Relaxed structures: Mn4Si3Ge

The amount of As in Mn4Si3Ge was varied, by putting it in place of one Si atom in cells of 32 and 16 atoms. In each cell the atoms and the lattice relaxed.

As substituting for Si in Mn4Si3Ge (R3), 8.33% As, spin-polarized, relaxed in PBEsol:
32
Lattice="0.0015 7.3652 2.6278 6.3785 3.6839 -2.6276 -6.3763 3.6808 -2.6266" pbc="T T T"
Ge 0.005 7.366 -4.034
Si -1.626 5.293 -3.076
Si -4.17 4.269 -3.03
Si 2.21 4.273 -3.038
Si 4.765 5.295 -3.035
Si -3.782 7.001 -3.035
Si 2.601 7.003 -3.043
Si -0.98 9.79 -3.035
Si 1.577 10.823 -3.037
Si -0.576 12.514 -2.999
Mn -2.326 3.196 -2.256
Mn 4.048 3.187 -2.26
Mn 0.753 5.948 -2.255
Mn -1.598 7.433 -2.273
Mn 4.783 7.424 -2.252
Mn -2.447 11.462 -2.265
Mn 1.603 12.961 -2.252
Mn -5.637 5.943 -2.247
Mn 0.854 8.711 -2.248
Ge 0.017 3.652 -1.413
Ge -3.19 9.204 -1.411
Ge 3.157 9.204 -1.395
Mn -3.201 5.516 -1.1
Mn 3.194 5.518 -1.111
Mn 0.01 11.057 -1.103
As -1.009 6.122 -0.423
Si 1.624 7.144 -0.411
Si -0.595 8.889 -0.41
Mn 0.843 5.042 0.37
Mn -2.445 7.804 0.378
Mn 1.589 9.267 0.384
Mn 0.008 7.365 1.527

As substituting for Si in Mn4Si3Ge (R3), 8.33% As, spin-polarized, relaxed in r2SCAN (doubtful):
32
Lattice="0.0002 7.5165 2.6861 6.5096 3.7579 -2.6846 -6.5105 3.7582 -2.6864" pbc="T T T"
Ge 0.005 7.519 -4.13
Si -1.677 5.404 -3.158
Si -4.254 4.355 -3.112
Si 2.252 4.357 -3.101
Si 4.859 5.407 -3.099
Si -3.861 7.138 -3.116
Si 2.652 7.137 -3.112
Si -0.996 10.002 -3.104
Si 1.603 11.042 -3.102
Si -0.585 12.772 -3.051
Mn 4.138 3.245 -2.306
Mn -2.368 3.254 -2.299
Mn -5.764 6.063 -2.289
Mn 0.742 6.061 -2.295
Mn -1.632 7.604 -2.321
Mn 4.882 7.601 -2.291
Mn 0.876 8.881 -2.29
Mn -2.509 11.696 -2.316
Mn 1.638 13.233 -2.294
Ge 0.017 3.708 -1.448
Ge -3.254 9.399 -1.442
Ge 3.21 9.399 -1.425
Mn -3.277 5.627 -1.137
Mn 3.263 5.627 -1.137
Mn 0.007 11.29 -1.133
As -1.03 6.245 -0.433
Si 1.673 7.295 -0.43
Si -0.616 9.082 -0.426
Mn 0.884 5.124 0.39
Mn -2.516 7.968 0.397
Mn 1.621 9.465 0.397
Mn 0.004 7.519 1.542

As substituting for Si in Mn4Si3Ge (R3), 16.7% As, spin-polarized, relaxed in PBEsol:
16
Lattice="-3.1968 -5.5361 0.0007 3.1923 -5.5335 -0.0007 -3.1965 -1.8462 5.2649" pbc="T T T"
Mn 0.744 -8.787 0.376
Mn -1.605 -7.324 0.385
Mn 0.826 -6.008 0.364
Ge -3.229 -5.537 1.239
Mn 0.009 -3.679 1.525
Si -0.974 -8.642 2.231
Si -1.639 -2.08 2.192
Si -0.585 -5.908 2.263
Mn -1.603 -11.004 2.991
Mn -2.454 -6.966 2.998
Mn -2.319 -4.197 3.01
Ge -3.186 -9.258 3.848
Mn -0.01 -7.389 4.168
As -4.218 -6.779 4.839
Si -1.572 -5.756 4.846
Si -3.792 -4.012 4.844

As substituting for Si in Mn4Si3Ge (R3), 16.7% As, spin-polarized, relaxed in r2SCAN (doubtful):
16
Lattice="-3.2652 -5.6538 -0.0011 3.2669 -5.6548 0.0008 -3.2642 -1.8841 5.3878" pbc="T T T"
Mn 0.754 -8.982 0.39
Mn -1.637 -7.461 0.395
Mn 0.872 -6.159 0.386
Ge -3.306 -5.654 1.264
Mn 0.005 -3.763 1.545
Si -1.682 -2.12 2.228
Si -0.994 -8.822 2.273
Si -0.586 -6.046 2.319
Mn -1.628 -11.235 3.073
Mn -2.516 -7.111 3.084
Mn -2.371 -4.287 3.087
Ge -3.242 -9.465 3.929
Mn -0.005 -7.546 4.251
As -4.296 -6.932 4.956
Si -1.588 -5.875 4.963
Si -3.881 -4.088 4.957
